Relaxed structures: Zr2Te3

A uniaxial stress strained Zr2Te3 along [0001]. Positive strain is tensile. The atoms and the rest of the lattice relaxed, so that the only stress is the imposed one.

Zr2Te3 (R-3), relaxed in PBEsol (GPAW):
{"group": "R-3", "cell": {"a": 6.825, "c": 20.127}, "sites": [["Te", "18f", 0.0034, 0.3518, 0.9226], ["Zr", "3a", 0, 0, 0], ["Zr", "3b", 0, 0, 0.5], ["Zr", "6c", 0, 0, 0.1608]]}

Zr2Te3 (R-3), +0.5% uniaxial strain along [0001], relaxed in PBEsol (GPAW):
{"group": "R-3", "cell": {"a": 6.814, "c": 20.228}, "sites": [["Te", "18f", 0.0034, 0.3516, 0.9225], ["Zr", "3a", 0, 0, 0], ["Zr", "3b", 0, 0, 0.5], ["Zr", "6c", 0, 0, 0.1608]]}

Zr2Te3 (R-3), +1% uniaxial strain along [0001], relaxed in PBEsol (GPAW):
{"group": "R-3", "cell": {"a": 6.802, "c": 20.328}, "sites": [["Te", "18f", 0.0034, 0.3514, 0.9223], ["Zr", "3a", 0, 0, 0], ["Zr", "3b", 0, 0, 0.5], ["Zr", "6c", 0, 0, 0.1609]]}

Zr2Te3 (R-3), +1.5% uniaxial strain along [0001], relaxed in PBEsol (GPAW):
{"group": "R-3", "cell": {"a": 6.791, "c": 20.429}, "sites": [["Te", "18f", 0.0034, 0.3511, 0.9221], ["Zr", "3a", 0, 0, 0], ["Zr", "3b", 0, 0, 0.5], ["Zr", "6c", 0, 0, 0.1609]]}

Zr2Te3 (R-3), +1.5% uniaxial strain along [0001], other dimensions held, relaxed in PBEsol (GPAW):
{"group": "R-3", "cell": {"a": 6.825, "c": 20.429}, "sites": [["Te", "18f", 0.0032, 0.3502, 0.9218], ["Zr", "3a", 0, 0, 0], ["Zr", "3b", 0, 0, 0.5], ["Zr", "6c", 0, 0, 0.161]]}
